Relaxed structures: FePd3

The amount of Mn in FePd3 was varied, by putting it in place of one Fe atom in cells of 32 and 16 atoms. In each cell the atoms and the lattice relaxed.

Mn substituting for Fe in FePd3 (Pm-3m), 12.5% Mn, spin-polarized, relaxed in PBE (VASP):
{"group": "Pm-3m", "cell": {"a": 7.782}, "sites": [["Fe", "1b", 0.5, 0.5, 0.5], ["Fe", "3c", 0, 0.5, 0.5], ["Fe", "3d", 0, 0, 0.5], ["Mn", "1a", 0, 0, 0], ["Pd", "12i", 0, 0.2516, 0.2516], ["Pd", "12j", 0.2504, 0.2504, 0.5]]}

Mn substituting for Fe in FePd3 (Pm-3m), 12.5% Mn, spin-polarized, relaxed in r2SCAN (VASP):
{"group": "Pm-3m", "cell": {"a": 7.734}, "sites": [["Fe", "1b", 0.5, 0.5, 0.5], ["Fe", "3c", 0, 0.5, 0.5], ["Fe", "3d", 0, 0, 0.5], ["Mn", "1a", 0, 0, 0], ["Pd", "12i", 0, 0.2519, 0.2519], ["Pd", "12j", 0.2505, 0.2505, 0.5]]}

Mn substituting for Fe in FePd3 (Pm-3m), 25% Mn, spin-polarized, relaxed in PBE (VASP):
{"group": "Im-3m", "cell": {"a": 7.79}, "sites": [["Fe", "6b", 0, 0, 0.5], ["Mn", "2a", 0, 0, 0], ["Pd", "24h", 0, 0.2512, 0.2512]]}

Mn substituting for Fe in FePd3 (Pm-3m), 25% Mn, spin-polarized, relaxed in r2SCAN (VASP):
{"group": "Im-3m", "cell": {"a": 7.744}, "sites": [["Fe", "6b", 0, 0, 0.5], ["Mn", "2a", 0, 0, 0], ["Pd", "24h", 0, 0.2515, 0.2515]]}
